Relaxed structures from a DFT study of interstitial C in SnO (P4/nmm)

They can include metastable forms and reference structures, such as a clean host or a free molecule. Learned potentials proposed many of the starting structures, and made any amorphous part.

A periodic cell (CO24Sn24, charge +2), relaxed in r2SCAN+rVV10:
49
Lattice="7.5891 -3.7946 4.7668 3.7946 7.5891 -4.7668 -3.7946 7.5891 4.7668" pbc="T T T"
Sn 4.357 8.107 -3.179
Sn 3.209 3.244 -1.471
Sn 2.888 10.328 -1.165
Sn 6.605 6.671 -1.142
Sn 2.745 6.605 -1.029
O 1.162 2.785 -0.307
O 4.838 2.899 -0.082
O 0.998 10.448 -0.055
O 6.677 4.77 -0.035
O 4.727 6.618 0.013
O 8.494 6.659 0.034
O 8.553 2.838 0.051
O 2.842 4.714 0.119
O 10.393 4.745 0.12
O 2.798 8.492 0.063
O 6.635 8.539 0.068
O 4.723 10.385 0.053
C 1.675 1.715 0.197
O 0.863 6.639 0.175
Sn 4.894 1.02 1.131
Sn 1.054 12.309 1.062
Sn 8.461 4.747 1.205
Sn 4.804 4.756 1.179
Sn 4.735 8.51 1.209
Sn 0.898 8.607 1.173
Sn 0.931 4.805 1.254
Sn -0.939 6.545 3.529
Sn 6.482 -1.003 3.612
Sn 2.815 2.805 3.646
Sn 6.657 2.814 3.639
Sn 2.831 6.649 3.582
Sn 6.654 6.66 3.563
Sn 6.632 10.43 3.626
Sn 2.961 10.459 3.579
O -1.003 8.911 4.469
O -0.875 4.706 4.632
O 4.765 2.821 4.749
O 2.793 4.755 4.742
O 6.658 4.774 4.705
O 4.739 6.637 4.676
O 2.878 8.527 4.734
O 6.713 0.823 4.78
O -2.773 6.638 4.775
O 0.846 6.763 4.763
O 6.684 8.549 4.778
Sn 4.749 0.944 5.944
Sn 0.934 4.755 5.898
Sn 4.756 4.772 5.858
Sn 4.776 8.504 5.912

A periodic cell (CO24Sn24, charge +4), relaxed in r2SCAN+rVV10:
49
Lattice="7.5891 -3.7946 4.7668 3.7946 7.5891 -4.7668 -3.7946 7.5891 4.7668" pbc="T T T"
Sn 2.91 3.037 -1.37
Sn 2.786 6.743 -1.152
Sn 2.798 10.343 -1.145
Sn 6.59 6.762 -0.98
O 1.1 2.83 -0.107
O 2.875 4.851 -0.088
O 2.907 12.213 -0.06
O 4.659 2.902 0.015
O 8.471 2.911 0.038
O 6.564 4.845 0.007
O 0.896 6.634 0.012
O 4.714 6.757 0.006
O 4.773 10.304 0.008
O 0.895 10.482 0.019
O 2.758 8.549 0.095
O 6.648 8.48 0.367
Sn 1.235 0.952 0.768
Sn 4.545 0.971 0.839
Sn 1.037 4.729 1.136
Sn 4.679 4.812 1.145
Sn 1.038 12.359 1.149
Sn 8.512 4.771 1.2
Sn 0.863 8.55 1.161
Sn 4.644 8.525 1.308
C 2.855 0.961 2.338
Sn -0.861 6.463 3.431
Sn 6.668 -0.942 3.613
Sn 6.637 2.774 3.624
Sn 2.842 6.641 3.64
Sn 2.828 10.493 3.641
Sn 6.599 6.704 3.666
Sn 6.616 10.421 3.673
Sn 2.846 2.633 3.847
O -0.867 8.544 4.236
O 4.719 -0.966 4.714
O 2.852 4.613 4.704
O 6.581 4.733 4.689
O -2.693 6.638 4.698
O 6.73 0.859 4.82
O 4.735 2.712 4.775
O 0.921 6.611 4.825
O 4.675 6.702 4.819
O 6.805 -2.843 4.892
O 2.696 8.585 4.854
O 6.667 8.617 4.88
Sn 0.933 4.67 5.91
Sn 4.748 4.723 5.886
Sn 4.841 0.864 6.036
Sn 4.707 8.583 5.993

A periodic cell (CO24Sn24), relaxed in r2SCAN+rVV10:
49
Lattice="7.5891 -3.7946 4.7668 3.7946 7.5891 -4.7668 -3.7946 7.5891 4.7668" pbc="T T T"
Sn 2.942 2.909 -1.264
Sn 2.844 6.7 -1.115
Sn 2.857 10.387 -1.148
Sn 6.509 6.77 -0.924
O 1.075 2.805 -0.023
O 8.497 2.986 -0.003
O 2.879 4.788 -0.027
O 6.549 4.852 0.034
O 0.96 6.639 0.003
O 4.751 10.399 0.04
O 0.916 10.478 -0.011
O 4.701 2.833 0.059
O 4.673 6.725 0.136
O 2.795 8.577 0.065
O 6.657 8.522 0.374
Sn 1.146 0.885 0.816
Sn 0.904 8.544 1.148
Sn 0.99 12.369 1.108
Sn 4.626 0.89 1.24
Sn 1.017 4.723 1.151
Sn 4.678 4.713 1.241
Sn 8.51 4.798 1.167
Sn 4.68 8.595 1.31
C 2.479 0.763 2.431
Sn -0.823 6.563 3.439
Sn 6.671 -0.939 3.567
Sn 2.779 2.72 3.61
Sn 6.656 2.813 3.565
Sn 2.871 6.606 3.642
Sn 6.609 6.653 3.624
Sn 2.796 10.455 3.626
Sn 6.584 10.451 3.604
O -0.89 8.519 4.377
O -2.78 6.62 4.612
O 2.965 8.546 4.605
O 4.733 -0.945 4.673
O 6.733 0.885 4.716
O 4.775 2.759 4.724
O -0.916 4.694 4.697
O 6.646 4.728 4.711
O 0.935 6.63 4.753
O 4.77 6.612 4.814
O 6.601 8.614 4.769
O 6.762 -2.851 4.856
O 2.846 4.758 4.879
Sn 4.756 4.697 5.903
Sn 0.941 4.755 5.921
Sn 4.686 8.564 5.889
Sn 4.84 0.954 5.958

A periodic cell (CO24Sn24, atomic moments summing to 1.1 μB), relaxed in r2SCAN+rVV10:
49
Lattice="7.5891 -3.7946 4.7668 3.7946 7.5891 -4.7668 -3.7946 7.5891 4.7668" pbc="T T T"
Sn 4.392 8.196 -3.093
Sn 3.195 3.184 -1.462
Sn 6.626 6.671 -1.189
Sn 2.85 10.356 -1.207
Sn 2.754 6.592 -1.106
O 1.148 2.801 -0.339
O 2.785 1.311 -0.224
O 4.864 2.903 -0.081
O 6.694 4.77 -0.038
O 4.74 6.617 -0.028
O 8.498 6.681 0.05
O 2.793 8.484 0.021
O 6.64 8.556 0.029
O 0.989 10.448 -0.009
O 4.708 10.391 0.001
O 8.543 2.819 0.092
O 2.887 4.713 0.087
O 10.357 4.749 0.112
C 1.622 1.712 0.221
O 0.882 6.609 0.154
Sn 4.881 1.018 1.141
Sn 1.048 12.336 1.106
Sn 0.951 4.734 1.191
Sn 4.817 4.765 1.166
Sn 8.478 4.752 1.222
Sn 4.729 8.512 1.152
Sn 0.929 8.578 1.182
Sn 6.485 -1.029 3.599
Sn 2.815 2.818 3.606
Sn 6.663 2.811 3.629
Sn -0.986 6.599 3.553
Sn 2.821 6.642 3.593
Sn 6.669 6.669 3.587
Sn 2.966 10.458 3.584
Sn 6.64 10.456 3.66
O -0.894 4.731 4.634
O 6.68 4.763 4.718
O 4.745 6.623 4.683
O 2.88 8.51 4.74
O 6.701 0.83 4.763
O 4.786 2.833 4.758
O 2.791 4.763 4.767
O -2.804 6.615 4.769
O 0.845 6.762 4.777
O 6.671 8.541 4.809
Sn 4.755 0.948 5.949
Sn 0.916 4.746 5.906
Sn 4.766 4.765 5.877
Sn 4.775 8.492 5.953

A periodic cell (CO24Sn24, charge -2), relaxed in r2SCAN+rVV10:
49
Lattice="7.5891 -3.7946 4.7668 3.7946 7.5891 -4.7668 -3.7946 7.5891 4.7668" pbc="T T T"
Sn 2.865 2.849 -1.241
Sn 2.873 6.665 -1.244
Sn 2.854 10.422 -1.178
Sn 6.602 6.633 -1.139
O 6.736 4.736 -0.172
O 0.923 2.849 -0.135
O 4.813 2.844 -0.121
O 2.872 4.788 -0.122
O 10.319 4.774 -0.095
O 0.972 6.71 -0.123
O 4.741 6.731 -0.089
O 0.944 10.413 -0.071
O 0.942 14.151 -0.063
O 2.854 8.562 -0.033
O 2.814 12.282 -0.04
O 6.663 8.582 0.138
O 4.737 10.437 0.071
Sn 8.509 4.75 1.069
Sn 0.962 8.5 1.082
Sn 0.918 12.341 1.094
Sn 4.696 8.454 1.188
Sn 1.188 1.201 1.3
Sn 4.514 1.198 1.304
Sn 1.186 4.543 1.257
Sn 4.541 4.513 1.29
C 2.878 2.861 1.965
Sn 6.621 6.618 3.546
Sn 2.879 10.418 3.533
Sn 6.601 -0.946 3.552
Sn 6.69 2.806 3.603
Sn -0.973 6.616 3.558
Sn 2.782 6.629 3.624
Sn 6.668 10.48 3.633
Sn 2.859 2.864 4
O 2.93 8.503 4.606
O 6.581 0.938 4.665
O 6.645 4.745 4.741
O 0.904 6.533 4.66
O 4.739 6.583 4.731
O -0.944 8.503 4.658
O 6.604 8.496 4.738
O 4.697 -0.896 4.756
O 4.748 10.401 4.761
O 4.772 2.882 4.877
O 2.849 4.734 4.927
Sn 4.685 8.516 5.849
Sn 4.861 0.904 5.956
Sn 0.855 4.831 5.954
Sn 4.823 4.803 5.977

A periodic cell (CO24Sn24, charge -4), relaxed in r2SCAN+rVV10:
49
Lattice="7.5891 -3.7946 4.7668 3.7946 7.5891 -4.7668 -3.7946 7.5891 4.7668" pbc="T T T"
Sn 2.865 2.851 -1.267
Sn 2.816 10.392 -1.332
Sn 2.885 6.651 -1.244
Sn 6.615 6.599 -1.138
O 4.819 2.821 -0.129
O 0.893 2.884 -0.147
O 2.889 4.746 -0.134
O 6.758 4.725 -0.127
O 10.297 4.756 -0.086
O 0.99 6.691 -0.126
O 4.733 6.744 -0.096
O 2.855 8.579 -0.057
O 2.813 12.252 -0.107
O 0.951 14.125 -0.094
O 8.509 6.685 0.03
O 0.916 10.402 -0.02
O 6.674 8.564 0.143
O 4.755 10.434 0.125
Sn 0.979 8.482 1.087
Sn 0.956 12.333 1.079
Sn 8.53 4.737 1.162
Sn 4.68 8.458 1.185
Sn 4.532 4.44 1.337
Sn 1.16 4.557 1.307
Sn 4.507 1.216 1.363
Sn 1.202 1.312 1.375
C 2.877 2.87 2.002
Sn 6.734 2.827 3.488
Sn -0.992 6.644 3.528
Sn 6.575 -0.951 3.565
Sn 6.646 6.597 3.557
Sn 2.78 6.651 3.583
Sn 2.896 10.412 3.558
Sn 6.667 10.48 3.635
Sn 2.84 2.872 4.038
O 6.549 0.981 4.62
O 0.874 6.534 4.601
O 2.941 8.485 4.641
O -0.978 8.552 4.641
O 6.657 4.707 4.734
O 4.778 6.573 4.721
O 6.615 8.504 4.741
O 4.748 10.381 4.778
O 4.733 2.916 4.881
O 2.827 4.784 4.907
Sn 0.826 4.852 5.927
Sn 4.708 8.509 5.863
Sn 4.876 0.923 5.961
Sn 4.828 4.802 5.968

A periodic cell (CO24Sn24, charge -3, atomic moments summing to 0.5 μB), relaxed in r2SCAN+rVV10:
49
Lattice="7.5891 -3.7946 4.7668 3.7946 7.5891 -4.7668 -3.7946 7.5891 4.7668" pbc="T T T"
Sn 2.861 2.851 -1.256
Sn 2.873 6.658 -1.241
Sn 2.843 10.412 -1.233
Sn 6.609 6.617 -1.139
O 6.747 4.732 -0.152
O 4.815 2.838 -0.126
O 0.908 2.859 -0.142
O 2.877 4.768 -0.129
O 10.312 4.765 -0.09
O 0.977 6.706 -0.125
O 4.737 6.734 -0.092
O 2.814 12.275 -0.065
O 0.943 14.148 -0.071
O 2.855 8.566 -0.04
O 0.935 10.411 -0.049
O 6.666 8.575 0.14
O 4.741 10.435 0.089
Sn 8.52 4.743 1.111
Sn 0.967 8.491 1.083
Sn 0.937 12.341 1.087
Sn 4.69 8.454 1.187
Sn 1.187 1.24 1.326
Sn 4.51 1.211 1.328
Sn 1.185 4.537 1.284
Sn 4.537 4.483 1.31
C 2.876 2.868 1.98
Sn 2.888 10.417 3.539
Sn 6.585 -0.95 3.556
Sn 6.705 2.809 3.556
Sn -0.978 6.63 3.553
Sn 2.785 6.637 3.608
Sn 6.633 6.61 3.553
Sn 6.667 10.479 3.634
Sn 2.851 2.866 4.014
O 6.566 0.951 4.642
O 0.896 6.535 4.635
O 2.932 8.498 4.616
O 6.649 4.734 4.738
O 4.752 6.578 4.727
O -0.956 8.529 4.652
O 6.608 8.499 4.744
O 4.705 -0.901 4.776
O 4.745 10.392 4.769
O 4.761 2.898 4.869
O 2.841 4.751 4.92
Sn 0.847 4.842 5.942
Sn 4.69 8.513 5.854
Sn 4.869 0.914 5.955
Sn 4.825 4.8 5.972

A periodic cell (CO24Sn24, charge -1, atomic moments summing to 0.7 μB), relaxed in r2SCAN+rVV10:
49
Lattice="7.5891 -3.7946 4.7668 3.7946 7.5891 -4.7668 -3.7946 7.5891 4.7668" pbc="T T T"
Sn 2.957 2.935 -1.288
Sn 2.882 6.696 -1.136
Sn 6.534 6.699 -1.13
Sn 2.885 10.374 -1.141
O 1.042 2.867 -0.136
O 8.574 2.943 -0.013
O 2.89 4.807 -0.042
O 0.961 6.64 -0.016
O 8.565 6.603 0.01
O 0.946 10.444 -0.004
O 4.771 10.394 0.048
O 4.634 2.82 0.1
O 4.741 6.684 0.079
O 2.833 8.546 0.073
O 6.573 4.663 0.21
O 6.709 8.517 0.257
Sn 1.11 0.946 0.724
Sn 1.01 4.728 1.099
Sn 1.001 12.359 1.111
Sn 8.514 4.759 1.198
Sn 0.931 8.532 1.157
Sn 4.495 0.935 1.287
Sn 4.689 4.726 1.266
Sn 4.762 8.54 1.251
C 2.291 0.905 2.392
Sn -0.824 6.548 3.461
Sn 6.59 -0.912 3.553
Sn 2.767 2.717 3.61
Sn 6.622 2.833 3.592
Sn 6.644 6.633 3.617
Sn 6.61 10.434 3.569
Sn 2.836 6.642 3.7
Sn 2.792 10.46 3.709
O -0.933 8.534 4.305
O -2.76 6.614 4.612
O 6.686 0.916 4.722
O -0.907 4.674 4.723
O 6.655 4.736 4.738
O 2.97 8.558 4.692
O 6.644 8.586 4.732
O 6.766 -2.853 4.777
O 4.78 2.809 4.798
O 4.799 6.633 4.791
O 0.867 6.659 4.832
O 2.834 4.849 4.933
Sn 4.749 4.722 5.919
Sn 4.744 8.569 5.891
Sn 4.809 0.931 5.971
Sn 0.939 4.75 5.976

A periodic cell (CO24Sn24, charge +1, atomic moments summing to 0.5 μB), relaxed in r2SCAN+rVV10:
49
Lattice="7.5891 -3.7946 4.7668 3.7946 7.5891 -4.7668 -3.7946 7.5891 4.7668" pbc="T T T"
Sn 4.385 8.139 -3.161
Sn 3.192 3.221 -1.487
Sn 2.875 10.347 -1.19
Sn 2.737 6.6 -1.062
Sn 6.612 6.682 -1.149
O 2.794 1.311 -0.284
O 1.155 2.777 -0.329
O 4.837 2.902 -0.099
O 6.68 4.771 -0.045
O 4.726 6.61 -0.003
O 8.494 6.66 0.04
O 2.793 8.491 0.038
O 0.99 10.446 -0.04
O 4.718 10.386 0.024
O 8.55 2.828 0.06
O 2.848 4.713 0.107
O 10.376 4.751 0.131
O 6.634 8.547 0.052
C 1.665 1.711 0.204
O 0.865 6.626 0.179
Sn 4.881 1.025 1.128
Sn 1.057 12.311 1.079
Sn 4.801 4.744 1.171
Sn 8.46 4.739 1.208
Sn 0.943 4.768 1.242
Sn 4.728 8.509 1.176
Sn 0.91 8.598 1.186
Sn -0.951 6.579 3.539
Sn 6.493 -1.007 3.612
Sn 2.825 2.823 3.628
Sn 6.656 2.818 3.642
Sn 2.825 6.652 3.59
Sn 6.659 6.668 3.572
Sn 6.643 10.445 3.64
Sn 2.962 10.464 3.572
O -0.879 4.72 4.638
O 6.665 4.775 4.711
O 4.739 6.637 4.684
O 2.875 8.529 4.737
O 6.711 0.82 4.783
O 4.779 2.822 4.772
O 2.801 4.768 4.763
O -2.782 6.621 4.765
O 0.854 6.759 4.78
O 6.679 8.551 4.79
Sn 0.935 4.74 5.906
Sn 4.766 4.769 5.879
Sn 4.776 8.498 5.93
Sn 4.75 0.937 5.957

A periodic cell (CO24Sn24, charge +3, atomic moments summing to 0.8 μB), relaxed in r2SCAN+rVV10:
49
Lattice="7.5891 -3.7946 4.7668 3.7946 7.5891 -4.7668 -3.7946 7.5891 4.7668" pbc="T T T"
Sn 2.895 3 -1.355
Sn 2.813 6.731 -1.152
Sn 2.811 10.353 -1.136
Sn 6.597 6.751 -0.965
O 1.074 2.838 -0.096
O 2.875 4.837 -0.084
O 4.661 2.893 -0.007
O 8.49 2.913 0.017
O 6.571 4.816 0.035
O 0.899 6.64 -0.015
O 8.525 6.616 -0.023
O 4.713 6.735 0.043
O 4.764 10.33 0.026
O 0.897 10.466 0.014
O 2.899 12.232 -0.048
O 2.774 8.546 0.094
O 6.647 8.491 0.376
Sn 1.204 0.951 0.819
Sn 4.573 0.97 0.876
Sn 1.021 4.74 1.124
Sn 0.862 8.541 1.147
Sn 1.015 12.356 1.145
Sn 4.678 4.781 1.163
Sn 8.519 4.761 1.201
Sn 4.654 8.531 1.317
C 2.86 0.943 2.364
Sn -0.875 6.487 3.439
Sn 6.663 -0.958 3.621
Sn 6.626 2.786 3.604
Sn 2.845 6.639 3.624
Sn 6.603 6.697 3.648
Sn 2.824 10.492 3.633
Sn 6.622 10.435 3.663
Sn 2.851 2.656 3.834
O -0.88 8.536 4.274
O 2.857 4.644 4.719
O 6.58 4.731 4.68
O -2.721 6.637 4.693
O 6.715 0.874 4.792
O 4.745 2.738 4.793
O 0.927 6.618 4.793
O 4.689 6.693 4.808
O 2.73 8.58 4.805
O 6.657 8.605 4.845
O 6.779 -2.845 4.866
Sn 0.942 4.692 5.913
Sn 4.751 4.73 5.884
Sn 4.845 0.878 6.034
Sn 4.71 8.583 5.962

A periodic cell (CO24Sn24, charge +2), relaxed in r2SCAN+rVV10:
49
Lattice="7.5891 -3.7946 4.7668 3.7946 7.5891 -4.7668 -3.7946 7.5891 4.7668" pbc="T T T"
Sn 2.429 10.052 -1.653
Sn 2.831 6.535 -1.17
Sn 6.617 6.669 -1.203
Sn 2.803 2.856 -1.147
O 6.587 4.723 -0.167
O 2.835 8.513 -0.166
O 0.881 10.459 -0.189
C 3.562 11.199 -0.211
O 4.732 2.826 -0.075
O 2.839 4.717 0.043
O 10.443 4.706 -0.002
O 0.954 6.612 -0.007
O 4.736 6.6 -0.002
O 6.538 8.626 -0.009
O 1.018 14.145 -0.002
O 0.957 2.838 0.077
O 3.082 12.266 0.331
Sn 8.43 4.661 1.019
Sn 4.777 4.688 1.101
Sn 4.697 8.405 1.143
Sn 0.948 8.545 1.052
Sn 0.787 12.287 1.14
Sn 0.93 0.918 1.17
Sn 4.765 1.029 1.153
Sn 0.962 4.755 1.215
Sn 6.525 6.658 3.542
Sn 2.803 10.389 3.488
Sn 6.681 2.799 3.56
Sn 2.984 2.893 3.618
Sn -0.91 6.746 3.633
Sn 6.649 10.439 3.569
Sn 6.697 -0.911 3.701
Sn 2.853 6.629 3.658
O 6.651 4.744 4.649
O 4.708 10.415 4.621
O 4.693 -0.928 4.731
O 4.795 2.815 4.74
O 2.833 8.541 4.74
O 6.588 8.562 4.723
O 6.662 0.933 4.822
O 4.753 6.642 4.811
O -0.952 8.546 4.757
O 2.933 4.756 4.886
O 0.992 6.653 4.875
O 0.889 3.183 5.015
Sn 4.735 0.93 5.911
Sn 4.875 4.735 5.925
Sn 4.708 8.58 5.894
Sn 1.321 5.065 6.307

A periodic cell (CO24Sn24), relaxed in r2SCAN+rVV10:
49
Lattice="7.5891 -3.7946 4.7668 3.7946 7.5891 -4.7668 -3.7946 7.5891 4.7668" pbc="T T T"
Sn 2.763 2.817 -1.098
Sn 6.543 6.67 -1.138
Sn 2.722 10.486 -1.06
Sn 2.841 6.621 -1.046
O 6.592 4.721 -0.064
O 4.785 2.705 -0.048
O 0.821 2.924 -0.008
O 8.392 6.689 0.031
O 2.618 1.037 0.112
O 8.498 2.892 0.07
O 2.879 4.672 0.087
O 10.325 4.844 0.078
O 0.946 6.561 0.06
O 4.73 6.648 0.122
O 2.817 8.576 0.087
O 0.809 10.373 0.144
O 2.539 12.304 0.102
O 0.765 14.317 0.249
Sn 4.753 0.81 0.96
Sn 4.764 4.645 1.159
Sn 0.852 4.716 1.228
Sn 8.434 4.794 1.179
Sn 0.873 8.469 1.243
Sn 4.731 8.634 1.173
Sn 0.823 1.087 1.275
Sn 0.805 12.315 1.306
O 1.513 6.561 3.243
Sn 3.544 6.633 3.521
Sn 6.53 -0.919 3.636
Sn 6.582 2.78 3.618
Sn 2.839 2.921 3.607
Sn 2.876 10.388 3.59
Sn 6.681 6.62 3.725
Sn -1.337 6.65 3.732
Sn 6.559 10.506 3.697
C 0.756 6.611 4.347
O 2.77 1.021 4.739
O 0.899 2.995 4.726
O 3.062 8.422 4.718
O 6.521 0.951 4.822
O 4.678 2.818 4.805
O 6.61 4.6 4.773
O 3.029 4.829 4.779
O 6.61 8.597 4.795
O 4.996 6.607 5.133
Sn 0.951 4.885 5.78
Sn 4.646 0.97 5.95
Sn 4.785 4.654 6.035
Sn 4.766 8.591 6.041

A periodic cell (CO24Sn24, charge -2), relaxed in r2SCAN+rVV10:
49
Lattice="7.5891 -3.7946 4.7668 3.7946 7.5891 -4.7668 -3.7946 7.5891 4.7668" pbc="T T T"
Sn 2.796 10.421 -1.253
Sn 2.794 2.797 -1.206
Sn 2.802 6.618 -1.238
Sn 6.628 6.571 -1.242
O 6.716 4.704 -0.175
O 0.918 10.544 -0.194
O 0.891 2.721 -0.087
O 4.662 2.704 -0.127
O 2.773 4.68 -0.103
O 0.87 6.616 -0.113
O 4.751 6.623 -0.14
O 2.841 8.549 -0.123
O 0.91 14.155 -0.089
O 10.349 4.667 -0.05
O 8.512 6.615 -0.028
Sn 0.872 0.92 1.074
Sn 8.444 4.713 1.077
Sn 4.689 8.455 1.126
Sn 0.918 12.251 1.067
Sn 4.617 1.038 1.189
Sn 1.058 4.899 1.294
Sn 4.374 5.069 1.352
Sn 1.278 8.208 1.356
C 2.729 6.548 1.996
Sn 6.58 2.847 3.532
Sn 6.628 -0.941 3.599
Sn 2.786 2.836 3.607
Sn -0.955 6.596 3.6
Sn 6.625 6.576 3.595
Sn 2.745 10.413 3.627
Sn 6.562 10.367 3.565
Sn 2.81 6.628 4.02
O 2.844 0.918 4.64
O 6.525 0.949 4.647
O 6.485 4.713 4.62
O 0.918 2.847 4.717
O 4.66 2.835 4.734
O -0.94 4.728 4.733
O -1.017 8.455 4.735
O 6.568 8.513 4.768
O 4.692 10.354 4.764
O 2.814 4.728 4.898
O 0.909 6.627 4.888
O 4.7 6.643 4.898
O 2.808 8.508 4.923
Sn 4.718 0.925 5.831
Sn 0.858 4.639 5.972
Sn 4.834 4.661 5.95
Sn 4.765 8.567 6.002

A periodic cell (CO24Sn24, charge +1, atomic moments summing to 0.5 μB), relaxed in r2SCAN+rVV10:
49
Lattice="7.5891 -3.7946 4.7668 3.7946 7.5891 -4.7668 -3.7946 7.5891 4.7668" pbc="T T T"
Sn 2.457 10.056 -1.654
Sn 2.802 2.848 -1.154
Sn 2.833 6.533 -1.187
Sn 6.625 6.65 -1.222
O 6.583 4.716 -0.164
O 0.877 10.449 -0.166
C 3.558 11.18 -0.209
O 4.731 2.829 -0.07
O 2.84 8.491 -0.149
O 2.845 4.718 0.034
O 10.45 4.701 0.012
O 0.953 6.615 -0.031
O 4.744 6.61 -0.01
O 8.484 6.658 -0.023
O 1.01 14.147 0.007
O 0.963 2.849 0.092
O 3.09 12.266 0.32
Sn 8.427 4.664 1.038
Sn 4.761 1.024 1.141
Sn 4.776 4.706 1.109
Sn 4.702 8.428 1.142
Sn 0.957 8.549 1.064
Sn 0.796 12.282 1.148
Sn 0.934 0.929 1.192
Sn 0.964 4.778 1.222
Sn 6.542 6.633 3.531
Sn 2.802 10.387 3.485
Sn 6.667 2.792 3.56
Sn 2.965 2.905 3.632
Sn 2.857 6.623 3.636
Sn -0.929 6.713 3.626
Sn 6.657 10.434 3.555
Sn 6.695 -0.916 3.715
O 4.713 10.42 4.616
O 2.754 1.029 4.743
O 6.655 4.73 4.659
O -0.961 8.536 4.745
O 2.838 8.539 4.734
O 6.598 8.558 4.708
O 6.646 0.939 4.831
O 4.78 2.831 4.752
O 4.762 6.648 4.793
O 0.986 6.668 4.843
O 2.921 4.773 4.894
O 0.89 3.166 5.027
Sn 4.723 0.939 5.936
Sn 4.869 4.756 5.929
Sn 4.723 8.587 5.879
Sn 1.29 5.083 6.306

A periodic cell (CO50Sn50, charge +1, atomic moments summing to 0.4 μB), relaxed in r2SCAN+rVV10:
101
Lattice="0 -11.3837 4.7668 -7.5891 3.7946 9.5336 -11.3837 3.7946 -4.7668" pbc="T T T"
Sn -12.343 -0.989 -1.171
Sn -8.569 -1.001 -1.167
Sn -12.338 2.752 -1.2
Sn -8.565 2.858 -1.182
O -2.908 -1.011 -0.134
O -4.857 0.925 -0.119
O -10.481 -4.786 -0.041
O -12.365 -2.891 -0.031
O -8.587 -2.902 0.009
O -4.79 -2.876 -0.002
O -10.455 -0.997 0.014
O -6.693 -1.008 0.002
O -12.331 0.918 0.001
O -8.557 0.922 -0.04
O -14.226 2.838 -0.028
O -10.44 2.791 0.016
Sn -2.975 0.845 1.048
Sn -10.476 -6.652 1.139
Sn -10.481 -2.909 1.141
Sn -6.67 -2.884 1.148
Sn -2.876 -2.832 1.142
Sn -14.22 0.938 1.143
Sn -6.681 0.932 1.115
Sn -14.229 4.76 1.088
Sn -6.658 -6.616 1.162
Sn -10.428 0.891 1.152
Sn -12.727 -5.128 3.121
Sn -1.006 -8.588 3.583
Sn -4.793 -8.517 3.577
Sn -4.705 -4.763 3.595
Sn -8.418 -4.686 3.611
Sn -8.503 -0.923 3.638
Sn -4.745 -0.948 3.575
Sn -12.292 -0.823 3.603
Sn -16.096 2.852 3.624
Sn -12.363 2.89 3.602
Sn -8.55 2.858 3.603
O -12.31 -6.671 4.626
O -14.273 -4.705 4.611
C -11.607 -3.983 4.578
O -1.002 -10.494 4.75
O -2.91 -8.586 4.734
O -6.615 -4.742 4.747
O -14.146 -1.049 4.75
O -12.34 0.978 4.743
O -4.738 0.971 4.716
O -10.451 2.869 4.739
O -6.715 -8.485 4.76
O -4.756 -6.646 4.787
O -8.662 -6.543 4.762
O -2.837 -4.761 4.768
O -4.717 -2.857 4.754
O -10.4 -0.899 4.846
O -6.61 -0.931 4.791
O -16.08 0.899 4.751
O -8.526 0.977 4.779
O -14.227 2.854 4.797
O -6.664 2.863 4.758
O -16.101 4.77 4.757
O -12.345 4.77 4.754
O -18.008 6.647 4.758
O -8.474 -2.804 4.87
O -10.495 -4.418 5.059
O -12.067 -2.893 5.091
Sn -10.479 -6.782 5.939
Sn -2.861 -6.683 5.91
Sn -6.666 -6.628 5.933
Sn -14.385 -2.878 5.933
Sn -14.229 0.926 5.933
Sn -10.42 1.042 5.946
Sn -6.616 0.97 5.932
Sn -14.229 4.772 5.934
Sn -6.54 -2.823 5.957
Sn -17.973 4.775 5.958
Sn -10.074 -2.477 6.309
Sn -4.838 -8.527 8.319
Sn -4.737 -4.754 8.341
Sn -12.422 2.782 8.305
Sn -16.123 -4.725 8.378
Sn -12.328 -4.695 8.395
Sn -8.552 -4.712 8.381
Sn -16.16 -0.978 8.362
Sn -12.334 -0.954 8.387
Sn -8.528 2.824 8.352
Sn -8.458 -0.88 8.464
O -8.564 -6.628 9.519
O -4.801 -6.629 9.528
O -14.227 -4.702 9.541
O -6.653 -4.731 9.492
O -16.142 -2.836 9.546
O -14.254 -0.965 9.498
O -10.414 -0.912 9.537
O -10.431 -4.713 9.559
O -12.331 -2.812 9.582
O -8.518 -2.809 9.555
O -6.574 -0.945 9.583
O -8.502 0.975 9.603
Sn -10.451 -6.613 10.69
Sn -6.694 -6.616 10.686
Sn -6.621 -2.87 10.697
Sn -10.416 -2.811 10.713
